NaTlCr4O8 (Pmmn)

The starting structure is that of NaNi2O4 (Pc), with Ni replaced by Cr, and the Na on one of its sites replaced by Tl.

Method
VASP relaxed the atoms and the lattice in PBE+U, with PBE PAW potentials (O, Na_pv, Cr_pv, Tl_d), a 520 eV cutoff, Gaussian smearing of 0.05 eV, U = 3.7 eV on Cr d and 4×5×2 k-points along the computed cell's own vectors. r2SCAN was run once at that geometry, with no U, from the same starting spins. Its potential for Cr has the 3p shell in the core. The spins are collinear and spin–orbit coupling is left out, so no moment has an orbital part. An atom's moment is the part within a sphere round it, so the atoms' moments needn't add up to the cell's. In a test, such moments on V to Ni lay typically 0.2 to 0.4 μB from measured ordered moments. In a test, a search of spin orders like the one below ended with antiparallel spins for three in four known antiferromagnets, and with parallel ones for seven in eight ferromagnets.

Computing times, on virtual CPUs of a shared server
Method | k-points | Work | Runs | Total CPU time
PBE+U (VASP) | 4×5×2 | 1 cell of 28 atoms, relaxed | 9 | 8.4 h
r2SCAN (VASP) | 4×5×2 | 1 cell of 28 atoms, fixed geometry | 1 | 1.7 h
A total includes any relaxation, mostly from another method's geometry, and further runs for band edges, spin states, other properties or references, whose cells and meshes can differ.

The PBE+U formation energy is against the pure elements, each relaxed by the same method but with no U on Cr. It includes the fitted corrections of Wang et al. (2021) that the Materials Project uses: −0.687 eV for each O and −1.999 eV for each Cr. In a test on known compounds, such values lay typically 0.05 eV per atom from measured enthalpies, and over 0.18 in one case of ten. It doesn't show whether the crystal is stable against other compounds.

Structure
The crystal is orthorhombic (Pmmn). Its 28-atom cell in JSON:
{"lattice_angstrom": [[5.9849, 0.0, -0.0753], [0.0, 5.1831, 0.0], [-5.843, 0.0, 11.3475]], "species": ["O", "O", "O", "O", "O", "O", "O", "O", "O", "O", "O", "O", "O", "O", "O", "O", "Na", "Na", "Cr", "Cr", "Cr", "Cr", "Cr", "Cr", "Cr", "Cr", "Tl", "Tl"], "fractional": [[0.3984, 0.3306, 0.404], [0.0912, 0.3306, 0.0968], [0.909, 0.3306, 0.404], [0.6018, 0.3306, 0.0968], [0.1553, 0.1533, 0.9056], [0.8449, 0.1533, 0.5952], [0.6624, 0.1755, 0.9127], [0.3378, 0.1755, 0.5881], [0.6624, 0.8245, 0.4127], [0.3378, 0.8245, 0.0881], [0.1553, 0.8467, 0.4056], [0.8449, 0.8467, 0.0952], [0.6018, 0.6694, 0.5968], [0.0912, 0.6694, 0.5968], [0.909, 0.6694, 0.904], [0.3984, 0.6694, 0.904], [0.5001, 0.4477, 0.7504], [0.5001, 0.5523, 0.2504], [0.2462, 0.5026, 0.9965], [0.754, 0.4974, 0.0043], [0.754, 0.5026, 0.5043], [0.2462, 0.4974, 0.4965], [0.5001, 0.0, 0.0004], [0.0001, 0.0, 0.0004], [0.5001, 0.0, 0.5004], [0.0001, 0.0, 0.5004], [0.0001, 0.1446, 0.2504], [0.0001, 0.8554, 0.7504]]}

Spin moments in μB, in the same order of atoms:
PBE+U: 0.07 −0.07 0.07 −0.07 −0.07 0.07 −0.05 0.05 0.05 −0.05 0.07 −0.07 0.07 0.07 −0.07 −0.07 0.00 0.00 2.96 2.96 −2.96 −2.96 2.92 2.92 −2.92 −2.92 0.00 0.00
r2SCAN: 0.05 −0.05 0.05 −0.05 −0.06 0.06 −0.01 0.01 0.01 −0.01 0.06 −0.06 0.05 0.05 −0.05 −0.05 0.00 0.00 2.87 2.87 −2.87 −2.87 2.81 2.81 −2.81 −2.81 0.00 0.00

Results
Property | Method and value
Net spin moment of the 28-atom cell | PBE+U gives 0.00 μB, r2SCAN gives 0.00 μB
Formation energy | PBE+U gives −2.055 eV/atom
Volume | PBE+U gives 12.49 Å³ per atom

In PBE+U the state given has antiparallel spins that cancel, and a gap at the computed k-points. Its spins started with sizes of 4 μB on Cr. The crystal was first relaxed from a start with parallel spins, and two other patterns of signs were then tried at that geometry. The lower lay 16 meV per atom of Cr below the first state, so it was relaxed in its turn and is the one given. The first had parallel spins, with a net moment of 23.97 μB for this cell. An order that wasn't tried may lie lower. The relaxation kept the symmetry of the atoms and their starting spins. Any distortions of under 0.02 Å were then averaged out. The crystal started in the space group Pc and ended in Pmmn. That change may belong to this one state at 0 K, and need not be seen in a sample.